Relaxed structures: Ba2WO5

In Ba2WO5, one W atom in 4 was replaced by Ca or Cu. All runs used one cell of 32 atoms, in which the atoms and the lattice relaxed.

Ba2WO5 (Pnma), relaxed in HISS:
{"group": "Pnma", "cell": {"a": 7.404, "b": 5.703, "c": 11.485}, "sites": [["Ba", "4c", 0.0217, 0.25, 0.2151], ["Ba", "4c", 0.1779, 0.75, 0.4153], ["O", "4a", 0, 0, 0], ["O", "4c", 0.0286, 0.75, 0.1939], ["O", "4c", 0.2274, 0.25, 0.4093], ["O", "8d", 0.1783, 0.0116, 0.613], ["W", "4c", 0.1776, 0.75, 0.0652]]}

Ca substituting for W in Ba2WO5 (Pnma), 1 in 4, spin-polarized, relaxed in r2SCAN (doubtful: the cells may differ in a second way, such as a distortion that only some of them made, so their differences needn't come from the stated change):
32
Lattice="0 -5.7611 0 -7.5769 0 -0.0724 -0.113 0 -11.6269" pbc="T T T"
O -7.606 -2.792 -11.69
O -7.606 -0.089 -11.69
Ca -1.508 -4.321 -10.941
Ba -5.503 -4.321 -10.687
O -5.549 -1.44 -10.597
O -2.524 -2.121 -10.373
O -2.524 -0.76 -10.373
O -0.346 -4.321 -9.078
Ba -0.126 -1.44 -9.052
O -4.055 -4.321 -8.202
Ba -4.085 -1.44 -8.212
O -6.222 -5.702 -7.21
O -6.222 -2.939 -7.21
O -1.776 -1.44 -6.821
Ba -1.412 -4.321 -6.68
W -5.143 -4.321 -6.636
O -3.831 -5.73 -5.89
O -3.831 -2.912 -5.89
W -2.533 -1.44 -5.054
O -5.954 -4.321 -4.875
Ba -6.298 -1.44 -4.898
O -1.493 -2.797 -4.403
O -1.493 -0.084 -4.403
O -3.784 -1.44 -3.681
Ba -3.771 -4.321 -3.3
Ba -7.44 -4.321 -2.519
O -7.234 -1.44 -2.372
Ba -2.286 -1.44 -1.357
O -2.186 -4.321 -1.341
O -5.107 -2.845 -1.33
O -5.107 -0.036 -1.33
W -6.172 -1.44 -0.794

Ca substituting for W in Ba2WO5 (Pnma), 1 in 4, spin-polarized, relaxed in PBEsol (doubtful: the cells may differ in a second way, such as a distortion that only some of them made, so their differences needn't come from the stated change):
32
Lattice="0 -5.7101 0 -7.5336 0 -0.067 -0.1051 0 -11.5084" pbc="T T T"
Ca -1.54 -4.283 -10.803
Ba -5.555 -4.283 -10.517
O -5.555 -1.428 -10.462
O -2.544 -2.111 -10.268
O -2.544 -0.744 -10.268
O -0.356 -4.283 -8.993
Ba -0.166 -1.428 -8.957
O -4.033 -4.283 -8.139
Ba -4.062 -1.428 -8.13
O -6.189 -5.667 -7.119
O -6.189 -2.898 -7.119
O -1.762 -1.428 -6.781
W -5.1 -4.283 -6.563
Ba -1.371 -4.283 -6.643
O -3.79 -5.68 -5.824
O -3.79 -2.885 -5.824
W -2.487 -1.428 -5.003
O -5.891 -4.283 -4.785
Ba -6.218 -1.428 -4.844
O -1.44 -2.787 -4.365
O -1.44 -0.068 -4.365
O -3.732 -1.428 -3.614
Ba -3.718 -4.283 -3.275
Ba -7.373 -4.283 -2.501
O -7.189 -1.428 -2.363
O -2.154 -4.283 -1.365
O -5.073 -2.842 -1.304
Ba -2.22 -1.428 -1.328
O -5.073 -0.013 -1.304
W -6.122 -1.428 -0.786
O -7.485 -2.772 -0.077
O -7.485 -0.083 -0.077

Ca substituting for W in Ba2WO5 (Pnma), 1 in 4, spin-polarized, relaxed in r2SCAN+rVV10 (doubtful: the cells may differ in a second way, such as a distortion that only some of them made, so their differences needn't come from the stated change):
32
Lattice="0 -5.7325 0 -7.4879 0 -0.0831 -0.1284 0 -11.5926" pbc="T T T"
O -7.536 -2.781 -11.659
O -7.536 -0.085 -11.659
Ca -1.526 -4.299 -10.886
Ba -5.412 -4.299 -10.675
O -5.468 -1.433 -10.585
O -2.51 -2.115 -10.346
O -2.51 -0.752 -10.346
O -0.327 -4.299 -9.052
Ba -0.13 -1.433 -9.033
O -3.989 -4.299 -8.195
Ba -4.037 -1.433 -8.197
O -6.166 -5.678 -7.214
O -6.166 -2.921 -7.214
O -1.731 -1.433 -6.786
W -5.087 -4.299 -6.634
Ba -1.359 -4.299 -6.65
O -3.789 -5.7 -5.88
O -3.789 -2.899 -5.88
W -2.512 -1.433 -5.032
O -5.923 -4.299 -4.885
Ba -6.268 -1.433 -4.898
O -1.478 -2.788 -4.366
O -1.478 -0.078 -4.366
O -3.782 -1.433 -3.679
Ba -3.742 -4.299 -3.303
Ba -7.368 -4.299 -2.513
O -7.173 -1.433 -2.377
O -5.037 -2.835 -1.351
Ba -2.312 -1.433 -1.353
O -5.037 -0.031 -1.351
O -2.195 -4.299 -1.314
W -6.105 -1.433 -0.807

Ca substituting for W in Ba2WO5 (Pnma), 1 in 4, spin-polarized, relaxed in HSE06 (doubtful: the cells may differ in a second way, such as a distortion that only some of them made, so their differences needn't come from the stated change):
32
Lattice="0 -5.7759 0 -7.889 0 -0.0106 -0.0244 0 -11.4468" pbc="T T T"
O -7.795 -2.783 -11.424
O -7.795 -0.105 -11.424
Ca -1.395 -4.332 -10.856
Ba -5.718 -4.332 -10.491
O -5.736 -1.444 -10.333
O -2.601 -2.1 -10.222
O -2.601 -0.788 -10.222
O -0.364 -4.332 -8.854
Ba -7.894 -1.444 -8.897
Ba -4.216 -1.444 -8.066
O -4.184 -4.332 -8.025
O -6.354 -5.718 -7.094
O -6.354 -2.945 -7.094
O -1.925 -1.444 -6.734
W -5.323 -4.332 -6.499
Ba -1.743 -4.332 -6.546
O -3.983 -5.753 -5.748
O -3.983 -2.91 -5.748
W -2.621 -1.444 -4.946
O -6.09 -4.332 -4.754
Ba -6.285 -1.444 -4.743
O -1.592 -2.802 -4.339
O -1.592 -0.086 -4.339
O -3.821 -1.444 -3.535
Ba -3.91 -4.332 -3.112
Ba -7.708 -4.332 -2.459
O -7.452 -1.444 -2.319
O -2.134 -4.332 -1.389
Ba -2.04 -1.444 -1.401
O -5.391 -2.855 -1.236
O -5.391 -0.033 -1.236
W -6.427 -1.444 -0.702

Ca substituting for W in Ba2WO5 (Pnma), 1 in 4, spin-polarized, relaxed in HISS (doubtful: the cells may differ in a second way, such as a distortion that only some of them made, so their differences needn't come from the stated change):
32
Lattice="0 -5.7459 0 -7.6103 0 -0.0364 -0.0584 0 -11.6016" pbc="T T T"
O -7.52 -2.779 -11.589
O -7.52 -0.094 -11.589
Ca -1.398 -4.309 -11.014
Ba -5.438 -4.309 -10.701
O -5.492 -1.436 -10.514
O -2.529 -2.082 -10.358
O -2.529 -0.791 -10.358
Ba -7.631 -1.436 -9.068
O -0.325 -4.309 -9
Ba -4.089 -1.436 -8.163
O -4.054 -4.309 -8.124
O -6.214 -5.682 -7.185
O -6.214 -2.937 -7.185
O -1.811 -1.436 -6.8
W -5.169 -4.309 -6.597
Ba -1.529 -4.309 -6.605
O -3.853 -5.72 -5.854
O -3.853 -2.899 -5.854
W -2.552 -1.436 -5.038
O -5.96 -4.309 -4.87
Ba -6.287 -1.436 -4.842
O -1.514 -2.775 -4.41
O -1.514 -0.098 -4.41
O -3.766 -1.436 -3.659
Ba -3.798 -4.309 -3.22
Ba -7.447 -4.309 -2.478
O -7.228 -1.436 -2.313
O -2.11 -4.309 -1.401
Ba -2.211 -1.436 -1.415
O -5.115 -2.816 -1.271
O -5.115 -0.057 -1.271
W -6.194 -1.436 -0.728

Cu substituting for W in Ba2WO5 (Pnma), 1 in 4, spin-polarized, relaxed in r2SCAN:
32
Lattice="0 -5.7004 0 -7.3978 0 0.0605 0.0943 0 -11.5271" pbc="T T T"
O -7.246 -5.677 -11.441
O -7.246 -2.874 -11.441
Cu -1.098 -4.275 -10.891
Ba -4.59 -4.275 -10.632
O -5.177 -1.425 -10.488
O -2.211 -5.606 -10.177
O -2.211 -2.944 -10.177
O -0.309 -4.275 -9.246
Ba -0.114 -1.425 -9.124
Ba -3.824 -1.425 -8.158
O -3.913 -4.275 -7.97
O -6.1 -5.646 -7.015
O -6.1 -2.904 -7.015
O -1.641 -1.425 -6.78
Ba -1.326 -4.275 -6.73
W -5.019 -4.275 -6.466
O -3.684 -2.848 -5.729
O -3.684 -0.002 -5.729
W -2.347 -1.425 -4.972
Ba -6.073 -1.425 -4.712
O -5.705 -4.275 -4.648
O -1.272 -2.803 -4.426
O -1.272 -0.047 -4.426
O -3.458 -1.425 -3.479
Ba -3.506 -4.275 -3.247
Ba -7.254 -4.275 -2.372
O -7.255 -1.425 -2.152
O -5.013 -2.784 -1.355
O -5.013 -0.067 -1.355
O -2.127 -4.275 -0.972
Ba -2.311 -1.425 -0.886
W -6.06 -1.425 -0.72

Cu substituting for W in Ba2WO5 (Pnma), 1 in 4, spin-polarized, relaxed in PBEsol:
32
Lattice="0 -5.6504 0 -7.3279 0 0.0388 0.0606 0 -11.4177" pbc="T T T"
O -7.237 -5.63 -11.367
O -7.237 -2.846 -11.367
Cu -1.126 -4.238 -10.748
Ba -4.591 -4.238 -10.54
O -5.157 -1.413 -10.398
O -2.232 -5.578 -10.076
O -2.232 -2.897 -10.076
O -0.253 -4.238 -9.152
Ba -0.14 -1.413 -9.035
Ba -3.813 -1.413 -8.094
O -3.893 -4.238 -7.923
O -6.08 -5.612 -6.947
O -6.08 -2.864 -6.947
O -1.642 -1.413 -6.757
Ba -1.325 -4.238 -6.716
W -4.992 -4.238 -6.41
O -3.659 -2.822 -5.685
O -3.659 -0.003 -5.685
W -2.318 -1.413 -4.941
Ba -6.014 -1.413 -4.672
O -5.654 -4.238 -4.582
O -1.238 -2.794 -4.406
O -1.238 -0.031 -4.406
O -3.425 -1.413 -3.44
Ba -3.465 -4.238 -3.228
Ba -7.204 -4.238 -2.372
O -7.221 -1.413 -2.169
O -4.975 -2.774 -1.376
O -4.975 -0.051 -1.376
O -2.146 -4.238 -0.951
Ba -2.307 -1.413 -0.866
W -6.02 -1.413 -0.733

Cu substituting for W in Ba2WO5 (Pnma), 1 in 4, spin-polarized, relaxed in r2SCAN+rVV10:
32
Lattice="0 -5.6741 0 -7.3369 0 0.0546 0.0848 0 -11.4701" pbc="T T T"
O -7.198 -5.648 -11.388
O -7.198 -2.863 -11.388
Cu -1.099 -4.256 -10.82
Ba -4.583 -4.256 -10.583
O -5.118 -1.419 -10.456
O -2.201 -5.584 -10.1
O -2.201 -2.928 -10.1
O -0.275 -4.256 -9.196
Ba -0.102 -1.419 -9.067
Ba -3.78 -1.419 -8.137
O -3.871 -4.256 -7.944
O -6.06 -5.627 -6.997
O -6.06 -2.884 -6.997
Ba -1.307 -4.256 -6.707
O -1.609 -1.419 -6.747
W -4.981 -4.256 -6.446
O -3.654 -2.834 -5.705
O -3.654 -0.003 -5.705
W -2.324 -1.419 -4.946
Ba -6.027 -1.419 -4.688
O -5.675 -4.256 -4.632
O -1.252 -2.798 -4.4
O -1.252 -0.039 -4.4
O -3.438 -1.419 -3.456
Ba -3.481 -4.256 -3.231
Ba -7.211 -4.256 -2.375
O -7.23 -1.419 -2.152
O -4.979 -2.776 -1.379
O -4.979 -0.061 -1.379
O -2.141 -4.256 -0.944
Ba -2.324 -1.419 -0.869
W -6.024 -1.419 -0.733
